Computed properties of TiNb3CN3 (P3m1)

The starting structure is that of NbN (P6_3/mmc), with 1/4 of the N replaced by C and 1/4 of the Nb replaced by Ti in one ordered arrangement.

VASP relaxed the cell in r2SCAN, with PBE PAW potentials (C, N, Ti_sv, Nb_sv), a 520 eV cutoff, Gaussian smearing of 0.1 eV. That geometry also served for the hybrid HSE06 (VASP). A copy was also relaxed with PBEsol (VASP).

Computing times, on virtual CPUs of a shared AMD EPYC server
Method | k-points | One run
r2SCAN (VASP) | 14×14×4 | not given
r2SCAN (GPAW) | 14×14×4 | 7.3 min on 8 CPUs
PBEsol (VASP) | 14×14×4 | not given
r2SCAN+rVV10 (VASP) | 14×14×4 | not given
OFR2 (VASP) | 14×14×4 | not given
HSE06 (VASP) | 12×12×4 | not given
One run is the wall time to compute the 8-atom cell from scratch, at fixed geometry with those k-points, plus any analysis of its bands, orbitals and charges, which differs between methods. HSE06 (VASP) takes its exact exchange from every second k-point along each axis.

A machine-learned potential finds that this structure, once disturbed, distorts and gains at least 7 meV per atom. The formation energy's elemental references include diamond-cubic C. HSE06 tends to make a metal's bands too wide and its moments too large, so a GGA is often nearer to measurement. The density of states is a broadened average over interpolated bands, and can be 20% or more from the value at the Fermi level itself.

The crystal is trigonal (P3m1). Its primitive cell in JSON:
{"lattice_angstrom": [[1.5258, -2.6427, 0.0], [1.5258, 2.6427, 0.0], [0.0, 0.0, 10.6543]], "species": ["C", "N", "N", "N", "Ti", "Nb", "Nb", "Nb"], "fractional": [[0.0, 0.0, 0.0081], [0.0, 0.0, 0.4973], [0.6667, 0.3333, 0.2484], [0.3333, 0.6667, 0.7489], [0.3333, 0.6667, 0.1155], [0.6667, 0.3333, 0.8875], [0.3333, 0.6667, 0.3743], [0.6667, 0.3333, 0.6199]]}

Method | Formation energy (eV/atom) | Volume per atom (Å³) | Density of states at E_F (states/eV per atom)
r2SCAN | −1.191 | 10.74 | 0.43
HSE06 | n/a | n/a | 0.32
PBEsol | −1.193 | 10.50 | 0.43

It has no band gap in r2SCAN, and the states at the Fermi level are mainly Nb d. It has none in HSE06 either.

At 0 K, the machine-learned potential PET-OMAD-S finds it unstable, with imaginary vibration in a supercell of 32 atoms (down to 142i cm⁻¹).